Computed properties of Al3Nb3N8 (Pm)

This crystal was derived from Al3V3N8 (Pm; itself made from Si3N4 by substitution) by replacing V by Nb.

Structure relaxed by PBEsol in a DFT program. Also run on that structure: the hybrid HSE06. Relaxed separately: the machine-learned potential PET-OMat-S+D3(BJ).

Computing times, on virtual CPUs of a shared Intel Xeon (Granite Rapids) server
Method | k-points | One run
PBEsol | 4×8×4 | 3.1 min on 1 CPU
HSE06 | 2×4×2 | 1.9 min on 2 CPUs
PET-OMat-S+D3(BJ) | n/a | under 1 s on 1 CPU
One run is the wall time to compute the 14-atom cell from scratch, at fixed geometry with those k-points, plus any analysis of its bands, orbitals and charges, which differs between methods.

An atom moved by 0.9 Å as the cell relaxed, so its bonds may not be those that it was built with.

The crystal is monoclinic (Pm). Its primitive cell in POSCAR format:
Al3Nb3N8
1.0
-7.7412 0 -0.4092
0 -3.3151 0
3.7757 0 7.4275
N Al Nb
8 3 3
Direct
0.3751 0 0.6659
0.6395 0.5 0.3458
0.0049 0 0.6286
0.3333 0.5 0.9717
0.7453 0.5 0.7492
0.2661 0 0.2728
0.9891 0.5 0.3296
0.6707 0 0.0161
0.2745 0 0.8312
0.8596 0.5 0.6047
0.6549 0 0.7744
0.3547 0.5 0.215
0.1306 0 0.451
0.7017 0.5 0.144

Al has 4 N at 1.82 to 1.97 Å.

Band gap (eV): PBEsol gives 1.03, HSE06 gives 1.94
Formation energy (eV/atom): PBEsol gives −0.956, PET-OMat-S+D3(BJ) gives −0.906
Volume per atom (Å³): PBEsol gives 13.25, PET-OMat-S+D3(BJ) gives 13.49
Bulk modulus (GPa): PET-OMat-S+D3(BJ) gives 135
Harmonic-mean hole mass (m_e): PBEsol gives 1.59

In PBEsol the gap is indirect; the valence edge is mainly N p; the conduction edge is mainly Nb d.

At 0 K, PET-OMat-S+D3(BJ) finds no imaginary vibration in a supercell of 56 atoms.